Relaxed structures: La6YS8

One point defect at a time was put into La6YS8: S vacancy (6-fold site); Y interstitial. The perfect cell has 30 atoms. Its lattice was held, and the atoms relaxed.

A neutral S vacancy (6-fold site) in La6YS8 (I4/mmm), 30-atom cell, relaxed in r2SCAN:
{"group": "P-4m2", "cell": {"a": 8.278, "c": 11.707}, "sites": [["La", "2e", 0, 0, 0.2469], ["La", "2f", 0.5, 0.5, 0.2527], ["La", "4h", 0.2481, 0.2481, 0], ["La", "4i", 0.2541, 0.2541, 0.5], ["S", "1a", 0, 0, 0], ["S", "1b", 0.5, 0.5, 0], ["S", "1c", 0.5, 0.5, 0.5], ["S", "2g", 0, 0.5, 0.0129], ["S", "2g", 0, 0.5, 0.4881], ["S", "8l", 0.2371, 0.2625, 0.2501], ["Y", "2g", 0, 0.5, 0.2519]]}

A neutral S vacancy (6-fold site) in La6YS8 (I4/mmm), 30-atom cell, relaxed in PBEsol:
{"group": "P-4m2", "cell": {"a": 8.166, "c": 11.548}, "sites": [["La", "2e", 0, 0, 0.2469], ["La", "2f", 0.5, 0.5, 0.2521], ["La", "4h", 0.2486, 0.2486, 0], ["La", "4i", 0.2539, 0.2539, 0.5], ["S", "1a", 0, 0, 0], ["S", "1b", 0.5, 0.5, 0], ["S", "1c", 0.5, 0.5, 0.5], ["S", "2g", 0, 0.5, 0.0119], ["S", "2g", 0, 0.5, 0.4893], ["S", "8l", 0.2381, 0.2612, 0.2502], ["Y", "2g", 0, 0.5, 0.2518]]}

A neutral Y interstitial in La6YS8 (I4/mmm), 30-atom cell, relaxed in r2SCAN:
{"group": "P4/mmm", "cell": {"a": 8.278, "c": 11.707}, "sites": [["La", "2e", 0, 0.5, 0.5], ["La", "2f", 0, 0.5, 0], ["La", "8r", 0.2496, 0.2496, 0.2497], ["S", "2g", 0, 0, 0.2496], ["S", "2h", 0.5, 0.5, 0.2632], ["S", "4i", 0, 0.5, 0.2491], ["S", "4j", 0.2373, 0.2373, 0], ["S", "4k", 0.25, 0.25, 0.5], ["Y", "1a", 0, 0, 0], ["Y", "1b", 0, 0, 0.5], ["Y", "1d", 0.5, 0.5, 0.5]]}

A neutral Y interstitial in La6YS8 (I4/mmm), 30-atom cell, relaxed in PBEsol:
{"group": "P4/mmm", "cell": {"a": 8.166, "c": 11.548}, "sites": [["La", "2e", 0, 0.5, 0.5], ["La", "2f", 0, 0.5, 0], ["La", "8r", 0.2496, 0.2496, 0.2498], ["S", "2g", 0, 0, 0.2495], ["S", "2h", 0.5, 0.5, 0.2617], ["S", "4i", 0, 0.5, 0.2492], ["S", "4j", 0.2385, 0.2385, 0], ["S", "4k", 0.2501, 0.2501, 0.5], ["Y", "1a", 0, 0, 0], ["Y", "1b", 0, 0, 0.5], ["Y", "1d", 0.5, 0.5, 0.5]]}
